Computed properties of MoSn2S2Se4 (P3m1)

The starting structure is that of SnSe2 (P-3m1), with 1/3 of the Se replaced by S and 1/3 of the Sn replaced by Mo in one ordered arrangement.

How was it computed?
Structure relaxed by r2SCAN+rVV10 in the program VASP. Also run on that structure: the hybrid HSE06 (VASP). Relaxed separately: rev-vdW-DF2 (VASP).

Computing times, on virtual CPUs of a shared Intel Xeon server
Method | k-points | One run
r2SCAN+rVV10 (VASP) | 10×10×2 | not given
rev-vdW-DF2 (VASP) | 10×10×2 | not given
OFR2 (VASP) | 10×10×2 | not given
r2SCAN (VASP) | 10×10×2 | not given
HSE06 (VASP) | 10×10×2 | not given
PBEsol+DMFT (w2dynamics) | 10×10×2 | 11 min on 8 CPUs
One run is the wall time to compute the 9-atom cell from scratch, at fixed geometry with those k-points, plus any analysis of its bands, orbitals and charges, which differs between methods. HSE06 (VASP) takes its exact exchange from every second k-point along each axis. DMFT's k-points and times are for primitive cells, which can have fewer atoms, and one run covers its bands and all the iterations of its loop.

A machine-learned potential finds that this structure, once disturbed, distorts and gains at least 59 meV per atom. The formation energy's elemental references include the S8 molecule. Optical values are for the mean permittivity over polarisations, from direct transitions, broadened by 0.1 eV or more, and lack excitons, local fields and phonons. They have a k-mesh of their own (14×14×4), which can leave them a few per cent off. In tests on transparent crystals, the index at 589 nm was typically 11% too high in PBEsol and 6% too high in r2SCAN. In tests on known crystals, the index and extinction at 193 nm were typically 0.1 off, and at times 0.6. HSE06 tends to make a metal's bands too wide and its moments too large, so a GGA is often nearer to measurement. The density of states is a broadened average over interpolated bands, and can be 20% or more from the value at the Fermi level itself.

What does the calculation predict?
Formation energy (eV/atom): r2SCAN+rVV10 gives −0.435, rev-vdW-DF2 gives −0.360
Volume per atom (Å³): r2SCAN+rVV10 gives 23.27, rev-vdW-DF2 gives 23.08
Reflectance at 589 nm (%): r2SCAN+rVV10 gives 26.9, rev-vdW-DF2 gives 36.4
Refractive index at 589 nm: r2SCAN+rVV10 gives 3.08, rev-vdW-DF2 gives 3.65
Extinction coefficient at 193 nm: r2SCAN+rVV10 gives 2.16, rev-vdW-DF2 gives 2.41
Density of states at E_F (states/eV per atom): r2SCAN+rVV10 gives 0.18, HSE06 gives 0.08, rev-vdW-DF2 gives 0.23

It has no band gap in r2SCAN+rVV10, and the states at the Fermi level are mainly Mo d. It has none in HSE06 either. Dynamical mean-field theory (PBEsol+DMFT in w2dynamics; U = 3.2 eV and J = 0.53 eV on Mo d; a static U of 3 eV on S p and 3 eV on Se p) describes the paramagnet at 600 K. Such results depend on U and J, and some true Mott insulators stay metals. The paramagnet is a Fermi liquid. It has a mass enhancement of 1.4 and no large unscreened d moment.

Where are the atoms?
The crystal is trigonal (P3m1). Its primitive cell in POSCAR format:
MoSn2S2Se4
1.0
3.6387 0 0
-1.8193 3.1512 0
0 0 18.2673
S Se Mo Sn
2 4 1 2
Direct
0.6667 0.3333 0.244
0.6667 0.3333 0.5851
0.3333 0.6667 0.0863
0.3333 0.6667 0.4146
0.6667 0.3333 0.9198
0.3333 0.6667 0.7557
0 0 0.0031
0 0 0.3252
0 0 0.6662